Magnetic moments of Cr5In3Ge (P-3c1)

The starting structure is that of Zr5Pb3Si (P63/mcm), with Zr replaced by Cr, Pb replaced by In, and Si replaced by Ge.

VASP relaxed the atoms and the lattice in PBE, with PBE PAW potentials (Cr_pv, Ge_d, In_d), a 520 eV cutoff, Gaussian smearing of 0.1 eV and 4×4×5 k-points along the computed cell's own vectors. The spins are collinear and spin–orbit coupling is left out, so no moment has an orbital part. An atom's moment is the part within a sphere round it, so the atoms' moments needn't add up to the cell's. In a test, such moments on V to Ni lay typically 0.2 to 0.4 μB from measured ordered moments. In a test, a search of spin orders like the one below ended with antiparallel spins for three in four known antiferromagnets, and with parallel ones for seven in eight ferromagnets.

Computing times, on virtual CPUs of a shared Intel Xeon server
Method | k-points | Work | Runs | Total CPU time
PBE (VASP) | 4×4×5 | 1 cell of 18 atoms, relaxed | 14 | 13 h
A total includes any relaxation, mostly from another method's geometry, and further runs for band edges, spin states, other properties or references, whose cells and meshes can differ.

The PBE formation energy is against the pure elements, each relaxed by the same method, and has no fitted corrections. In a test on known compounds, such values lay typically 0.05 eV per atom from measured enthalpies, and over 0.18 in one case of ten.

Net spin moment of the 18-atom cell: PBE gives 0.00 μB
Formation energy: PBE gives 0.410 eV/atom
Volume: PBE gives 17.23 Å³ per atom

In PBE the state given has antiparallel spins that cancel, and no gap or one of under 0.1 eV. Its spins started with sizes of 3 μB on Cr. The crystal was first relaxed from a start with parallel spins, and two other patterns of signs were then tried at that geometry. The lower lay 120 meV per atom of Cr below the first state, so it was relaxed in its turn and is the one given. The first had parallel spins, with a net moment of 32.05 μB for this cell. An order that wasn't tried may lie lower. The relaxation kept the symmetry of the atoms and their starting spins. Any distortions of under 0.02 Å were then averaged out. The crystal started in the space group P63/mcm and ended in P-3c1. That change may belong to this one state at 0 K, and need not be seen in a sample.

As the formation energy is positive, the crystal is unstable against its elements in this method.

The crystal is trigonal (P-3c1). Its 18-atom cell in JSON:
{"lattice_angstrom": [[8.1883, 0.0, 0.0], [-4.0941, 7.0912, 0.0], [0.0, 0.0, 5.3414]], "species": ["Cr", "Cr", "Cr", "Cr", "Cr", "Cr", "Cr", "Cr", "Cr", "Cr", "Ge", "Ge", "In", "In", "In", "In", "In", "In"], "fractional": [[0.3333, 0.6667, 0.0243], [0.6667, 0.3333, 0.9757], [0.6667, 0.3333, 0.4757], [0.3333, 0.6667, 0.5243], [0.7319, 0.0, 0.75], [0.0, 0.7319, 0.75], [0.2681, 0.2681, 0.75], [0.2681, 0.0, 0.25], [0.0, 0.2681, 0.25], [0.7319, 0.7319, 0.25], [0.0, 0.0, 0.0], [0.0, 0.0, 0.5], [0.3884, 0.0, 0.75], [0.0, 0.3884, 0.75], [0.6116, 0.6116, 0.75], [0.6116, 0.0, 0.25], [0.0, 0.6116, 0.25], [0.3884, 0.3884, 0.25]]}

Spin moments in μB, in the same order of atoms:
PBE: 3.05 −3.05 3.05 −3.05 2.94 2.94 2.94 −2.94 −2.94 −2.94 0.00 0.00 0.02 0.02 0.02 −0.02 −0.02 −0.02